Relaxed structures: In6AlAs5Sb2

A uniaxial stress strained In6AlAs5Sb2 along [010]. Positive strain is tensile. Indices refer to the conventional cell of the ordered crystal (Cm). The atoms and the rest of the lattice relaxed, so that the only stress is the imposed one.

In6AlAs5Sb2 (Cm), -1% uniaxial strain along [010], relaxed in PBEsol (VASP):
{"group": "Cm", "cell": {"a": 14.473, "b": 4.307, "c": 13.087, "beta": 95.92}, "sites": [["Al", "2a", 0.4542, 0.5, 0.6126], ["As", "2a", 0.0016, 0, 0.9905], ["As", "2a", 0.069, 0.5, 0.2822], ["As", "2a", 0.2173, 0.5, 0.8561], ["As", "2a", 0.3605, 0.5, 0.4441], ["As", "2a", 0.43, 0, 0.7071], ["In", "2a", 0.0388, 0.5, 0.8848], ["In", "2a", 0.0979, 0, 0.1732], ["In", "2a", 0.1791, 0.5, 0.4555], ["In", "2a", 0.2554, 0, 0.752], ["In", "2a", 0.3266, 0.5, 0.0289], ["In", "2a", 0.3999, 0, 0.3394], ["Sb", "2a", 0.1314, 0, 0.5728], ["Sb", "2a", 0.2882, 0, 0.1508]]}

In6AlAs5Sb2 (Cm), -0.5% uniaxial strain along [010], relaxed in PBEsol (VASP):
{"group": "Cm", "cell": {"a": 14.464, "b": 4.329, "c": 13.056, "beta": 95.81}, "sites": [["Al", "2a", 0.4541, 0.5, 0.6127], ["As", "2a", 0.0016, 0, 0.9903], ["As", "2a", 0.0691, 0.5, 0.282], ["As", "2a", 0.2174, 0.5, 0.8559], ["As", "2a", 0.3605, 0.5, 0.4439], ["As", "2a", 0.43, 0, 0.7069], ["In", "2a", 0.0387, 0.5, 0.8849], ["In", "2a", 0.0978, 0, 0.1733], ["In", "2a", 0.179, 0.5, 0.4557], ["In", "2a", 0.2554, 0, 0.7523], ["In", "2a", 0.3265, 0.5, 0.0291], ["In", "2a", 0.3999, 0, 0.3396], ["Sb", "2a", 0.1315, 0, 0.5727], ["Sb", "2a", 0.2883, 0, 0.1507]]}

In6AlAs5Sb2 (Cm), +0.5% uniaxial strain along [010], relaxed in PBEsol (VASP):
{"group": "Cm", "cell": {"a": 14.447, "b": 4.372, "c": 12.994, "beta": 95.6}, "sites": [["Al", "2a", 0.454, 0.5, 0.6129], ["As", "2a", 0.0018, 0, 0.9898], ["As", "2a", 0.0692, 0.5, 0.2816], ["As", "2a", 0.2176, 0.5, 0.8556], ["As", "2a", 0.3605, 0.5, 0.4436], ["As", "2a", 0.4302, 0, 0.7064], ["In", "2a", 0.0386, 0.5, 0.8852], ["In", "2a", 0.0977, 0, 0.1736], ["In", "2a", 0.1788, 0.5, 0.4561], ["In", "2a", 0.2554, 0, 0.7528], ["In", "2a", 0.3264, 0.5, 0.0296], ["In", "2a", 0.3997, 0, 0.34], ["Sb", "2a", 0.1317, 0, 0.5725], ["Sb", "2a", 0.2883, 0, 0.1503]]}

In6AlAs5Sb2 (Cm), +1% uniaxial strain along [010], relaxed in PBEsol (VASP):
{"group": "Cm", "cell": {"a": 14.439, "b": 4.394, "c": 12.962, "beta": 95.49}, "sites": [["Al", "2a", 0.454, 0.5, 0.613], ["As", "2a", 0.0018, 0, 0.9896], ["As", "2a", 0.0693, 0.5, 0.2814], ["As", "2a", 0.2177, 0.5, 0.8555], ["As", "2a", 0.3605, 0.5, 0.4435], ["As", "2a", 0.4303, 0, 0.7062], ["In", "2a", 0.0385, 0.5, 0.8853], ["In", "2a", 0.0976, 0, 0.1738], ["In", "2a", 0.1787, 0.5, 0.4563], ["In", "2a", 0.2555, 0, 0.753], ["In", "2a", 0.3264, 0.5, 0.0298], ["In", "2a", 0.3997, 0, 0.3402], ["Sb", "2a", 0.1318, 0, 0.5724], ["Sb", "2a", 0.2884, 0, 0.1502]]}

In6AlAs5Sb2 (Cm), +1% uniaxial strain along [010], other dimensions held, relaxed in PBEsol (VASP):
{"group": "Cm", "cell": {"a": 14.456, "b": 4.394, "c": 13.025, "beta": 95.71}, "sites": [["Al", "2a", 0.454, 0.5, 0.6129], ["As", "2a", 0.0018, 0, 0.9898], ["As", "2a", 0.0693, 0.5, 0.2816], ["As", "2a", 0.2176, 0.5, 0.8554], ["As", "2a", 0.3606, 0.5, 0.4434], ["As", "2a", 0.4302, 0, 0.7063], ["In", "2a", 0.0385, 0.5, 0.8854], ["In", "2a", 0.0976, 0, 0.1739], ["In", "2a", 0.1787, 0.5, 0.4564], ["In", "2a", 0.2554, 0, 0.753], ["In", "2a", 0.3264, 0.5, 0.0297], ["In", "2a", 0.3996, 0, 0.34], ["Sb", "2a", 0.1318, 0, 0.5723], ["Sb", "2a", 0.2884, 0, 0.15]]}
